Relaxed structures: Sr2ZrTiO6

Films of Sr2ZrTiO6 with (100) faces were cut to different thicknesses. Each has the bulk's composition, and bare surfaces. The in-plane lattice was held at the bulk's, and all atoms relaxed.

Sr2ZrTiO6 (I4/m), relaxed in r2SCAN (VASP):
{"group": "I4/m", "cell": {"a": 5.651, "c": 8.113}, "sites": [["O", "4e", 0, 0, 0.257], ["O", "8h", 0.2004, 0.7154, 0.5], ["Sr", "4d", 0, 0.5, 0.25], ["Ti", "2b", 0, 0, 0.5], ["Zr", "2a", 0, 0, 0]]}

The (100) surface of Sr2ZrTiO6 (I4/m), 5.6 Å film, relaxed in r2SCAN (VASP):
20
Lattice="8.1134 0 0 0 5.6509 0 0 0 18.1928" pbc="T T F"
O 4.057 4.398 6.687
O 0 1.434 6.792
Sr 2.018 0.058 7.363
Sr 6.096 0.058 7.363
Ti 0 2.647 8.083
O 1.981 2.814 8.128
O 6.132 2.814 8.128
Zr 4.057 3.052 8.065
O 0 4.602 8.284
O 4.057 0.977 8.416
O 0 1.849 9.776
O 4.057 3.874 9.909
O 2.076 0.011 10.065
O 6.038 0.011 10.065
Ti 4.057 0.178 10.11
Zr 0 5.425 10.128
Sr 2.039 2.767 10.83
Sr 6.074 2.767 10.83
O 4.057 1.392 11.401
O 0 4.078 11.506

The (100) surface of Sr2ZrTiO6 (I4/m), 8.4 Å film, relaxed in r2SCAN (VASP):
30
Lattice="8.1134 0 0 0 5.6509 0 0 0 21.0021" pbc="T T F"
O 0 1.274 6.73
O 4.057 4.688 6.653
Sr 2.012 0.064 7.645
Sr 6.102 0.064 7.645
O 1.974 2.868 7.727
O 6.139 2.868 7.727
Zr 4.057 3.068 7.69
Ti 0 2.662 7.822
O 0 4.571 8.689
O 4.057 1.137 8.866
O 0 1.784 9.439
O 4.057 4.015 9.425
Zr 0 0 10.501
O 2.083 0 10.501
Ti 4.057 0 10.501
O 6.031 0 10.501
Sr 2.096 2.825 10.501
Sr 6.018 2.825 10.501
O 4.057 1.636 11.577
O 0 3.867 11.563
O 4.057 4.514 12.136
O 0 1.08 12.313
Ti 0 2.989 13.18
Zr 4.057 2.583 13.312
O 1.974 2.783 13.275
O 6.139 2.783 13.275
Sr 2.012 5.587 13.357
Sr 6.102 5.587 13.357
O 4.057 0.963 14.349
O 0 4.377 14.272

The (100) surface of Sr2ZrTiO6 (I4/m), 11.2 Å film, relaxed in r2SCAN (VASP):
40
Lattice="8.1134 0 0 0 5.6509 0 0 0 23.8114" pbc="T T F"
O 0 1.273 6.695
O 4.057 4.719 6.663
Sr 2.003 0.085 7.615
Sr 6.111 0.085 7.615
O 1.979 2.862 7.721
O 6.135 2.862 7.721
Zr 4.057 3.108 7.716
Ti 0 2.647 7.807
O 0 4.559 8.658
O 4.057 1.145 8.85
O 0 1.765 9.408
O 4.057 4.024 9.453
Ti 4.057 0.112 10.449
O 2.084 0.019 10.48
O 6.029 0.019 10.48
Sr 2.054 2.829 10.54
Sr 6.06 2.829 10.54
Zr 0 5.568 10.461
O 4.057 1.631 11.623
O 0 3.942 11.676
O 4.057 4.534 12.135
O 0 1.195 12.189
O 1.972 2.806 13.332
O 6.141 2.806 13.332
Sr 2.003 5.647 13.272
Sr 6.11 5.647 13.272
Ti 0 2.714 13.362
Zr 4.057 2.908 13.351
O 4.057 1.061 14.404
O 0 4.453 14.358
O 0 1.68 14.961
O 4.057 3.917 15.153
Ti 4.057 0.178 16.004
Zr 0 5.369 16.095
O 2.078 5.614 16.09
O 6.035 5.614 16.09
Sr 2.054 2.741 16.197
Sr 6.059 2.741 16.197
O 4.057 1.553 17.116
O 0 3.758 17.149
